Relaxed structures: UAu2Sn

In UAu2Sn, one Au atom in 16 was replaced by Ni or Cu. All runs used one cell of 32 atoms, in which the atoms and the lattice relaxed.

Ni substituting for Au in UAu2Sn (R-3m), 1 in 16, spin-polarized, relaxed in PBEsol (VASP):
{"group": "R3m", "cell": {"a": 9.773, "c": 23.883}, "sites": [["Au", "3a", 0, 0, 0.1248], ["Au", "3a", 0, 0, 0.6241], ["Au", "3a", 0, 0, 0.8752], ["Au", "9b", 0.0008, 0.5004, 0.8753], ["Au", "9b", 0.0035, 0.5017, 0.6237], ["Au", "9b", 0.167, 0.334, 0.7088], ["Au", "9b", 0.1684, 0.3368, 0.4586], ["Ni", "3a", 0, 0, 0.3771], ["Sn", "3a", 0, 0, 0.0012], ["Sn", "3a", 0, 0, 0.4959], ["Sn", "9b", 0.0118, 0.5059, 0.0014], ["Sn", "9b", 0.1684, 0.3369, 0.8329], ["U", "3a", 0, 0, 0.2546], ["U", "3a", 0, 0, 0.7485], ["U", "9b", 0.0026, 0.5013, 0.2503], ["U", "9b", 0.1724, 0.3448, 0.0819]]}

Cu substituting for Au in UAu2Sn (R-3m), 1 in 16, spin-polarized, relaxed in PBEsol (VASP):
{"group": "R3m", "cell": {"a": 9.792, "c": 23.898}, "sites": [["Au", "3a", 0, 0, 0.1245], ["Au", "3a", 0, 0, 0.6241], ["Au", "3a", 0, 0, 0.8754], ["Au", "9b", 0.0005, 0.5002, 0.1244], ["Au", "9b", 0.0008, 0.5004, 0.3754], ["Au", "9b", 0.1669, 0.3338, 0.958], ["Au", "9b", 0.167, 0.3341, 0.2092], ["Cu", "3a", 0, 0, 0.3754], ["Sn", "3a", 0, 0, 0.0002], ["Sn", "3a", 0, 0, 0.4966], ["Sn", "9b", 0.0092, 0.5046, 0.0011], ["Sn", "9b", 0.1669, 0.3338, 0.8333], ["U", "3a", 0, 0, 0.2509], ["U", "3a", 0, 0, 0.7493], ["U", "9b", 0.0012, 0.5006, 0.2502], ["U", "9b", 0.1678, 0.3356, 0.0831]]}
